Relaxed structures: Hf3N2

In Hf3N2, every Hf atom was replaced by Ge, Zr, Nb or Mo. Each began in the structure of Hf3N2, and the atoms and the lattice relaxed within its symmetry.

Zr3N2 (R-3m), relaxed in PBE (VASP):
{"group": "R-3m", "cell": {"a": 3.272, "c": 23.652}, "sites": [["N", "6c", 0, 0, 0.3893], ["Zr", "3a", 0, 0, 0], ["Zr", "6c", 0, 0, 0.2226]]}

Nb3N2 (R-3m), held on the lattice of Hf3N2, relaxed in PBE (VASP):
{"group": "R-3m", "cell": {"a": 3.218, "c": 23.333}, "sites": [["N", "6c", 0, 0, 0.3903], ["Nb", "3a", 0, 0, 0], ["Nb", "6c", 0, 0, 0.224]]}
